Relaxed structures: HfNb3WC5

In HfNb3WC5, every Hf atom was replaced by Ti, Zr or Ta. Each began in the structure of HfNb3WC5, and the atoms and the lattice relaxed within its symmetry.

HfNb3WC5 (R3m), relaxed in PBE (CP2K):
{"group": "R3m", "cell": {"a": 3.172, "c": 38.704}, "sites": [["C", "3a", 0, 0, 0.0987], ["C", "3a", 0, 0, 0.2982], ["C", "3a", 0, 0, 0.5021], ["C", "3a", 0, 0, 0.6984], ["C", "3a", 0, 0, 0.9027], ["Hf", "3a", 0, 0, 0.8002], ["Nb", "3a", 0, 0, 0.2025], ["Nb", "3a", 0, 0, 0.3983], ["Nb", "3a", 0, 0, 0.9994], ["W", "3a", 0, 0, 0.5995]]}

TiNb3WC5 (R3m), relaxed in PBE (CP2K):
{"group": "R3m", "cell": {"a": 3.132, "c": 38.271}, "sites": [["C", "3a", 0, 0, 0.1013], ["C", "3a", 0, 0, 0.2982], ["C", "3a", 0, 0, 0.4995], ["C", "3a", 0, 0, 0.6999], ["C", "3a", 0, 0, 0.9011], ["Nb", "3a", 0, 0, 0.1998], ["Nb", "3a", 0, 0, 0.4008], ["Nb", "3a", 0, 0, 0.9996], ["Ti", "3a", 0, 0, 0.8002], ["W", "3a", 0, 0, 0.5996]]}

ZrNb3WC5 (R3m), relaxed in PBE (CP2K):
{"group": "R3m", "cell": {"a": 3.18, "c": 38.88}, "sites": [["C", "3a", 0, 0, 0.0976], ["C", "3a", 0, 0, 0.2982], ["C", "3a", 0, 0, 0.5032], ["C", "3a", 0, 0, 0.698], ["C", "3a", 0, 0, 0.9031], ["Nb", "3a", 0, 0, 0.2028], ["Nb", "3a", 0, 0, 0.398], ["Nb", "3a", 0, 0, 0.9989], ["W", "3a", 0, 0, 0.6], ["Zr", "3a", 0, 0, 0.8002]]}

TaNb3WC5 (R3m), relaxed in PBE (CP2K):
{"group": "R3m", "cell": {"a": 3.146, "c": 38.54}, "sites": [["C", "3a", 0, 0, 0.1007], ["C", "3a", 0, 0, 0.2982], ["C", "3a", 0, 0, 0.5001], ["C", "3a", 0, 0, 0.6992], ["C", "3a", 0, 0, 0.9017], ["Nb", "3a", 0, 0, 0.2009], ["Nb", "3a", 0, 0, 0.3997], ["Nb", "3a", 0, 0, 0.9994], ["Ta", "3a", 0, 0, 0.8004], ["W", "3a", 0, 0, 0.5998]]}
